Relaxed structures: Ga2PAs

Biaxial strain was applied to Ga2PAs in the (001) plane. Positive strain is tensile. The atoms and the rest of the lattice relaxed, so that the only stress is the imposed one.

Ga2PAs (P-4m2), -1.6% biaxial strain in the (001) plane, relaxed in PBE (VASP):
{"group": "P-4m2", "cell": {"a": 3.913, "c": 5.701}, "sites": [["As", "1d", 0, 0, 0.5], ["Ga", "2g", 0, 0.5, 0.2408], ["P", "1b", 0.5, 0.5, 0]]}

Ga2PAs (P-4m2), -0.8% biaxial strain in the (001) plane, relaxed in PBE (VASP):
{"group": "P-4m2", "cell": {"a": 3.944, "c": 5.664}, "sites": [["As", "1d", 0, 0, 0.5], ["Ga", "2g", 0, 0.5, 0.2408], ["P", "1b", 0.5, 0.5, 0]]}

Ga2PAs (P-4m2), +0.8% biaxial strain in the (001) plane, relaxed in PBE (VASP):
{"group": "P-4m2", "cell": {"a": 4.008, "c": 5.589}, "sites": [["As", "1d", 0, 0, 0.5], ["Ga", "2g", 0, 0.5, 0.2408], ["P", "1b", 0.5, 0.5, 0]]}

Ga2PAs (P-4m2), +1.6% biaxial strain in the (001) plane, relaxed in PBE (VASP):
{"group": "P-4m2", "cell": {"a": 4.04, "c": 5.551}, "sites": [["As", "1d", 0, 0, 0.5], ["Ga", "2g", 0, 0.5, 0.2408], ["P", "1b", 0.5, 0.5, 0]]}

Ga2PAs (P-4m2), +1.6% biaxial strain in the (001) plane, other dimensions held, relaxed in PBE (VASP):
{"group": "P-4m2", "cell": {"a": 4.04, "c": 5.626}, "sites": [["As", "1d", 0, 0, 0.5], ["Ga", "2g", 0, 0.5, 0.2409], ["P", "1b", 0.5, 0.5, 0]]}
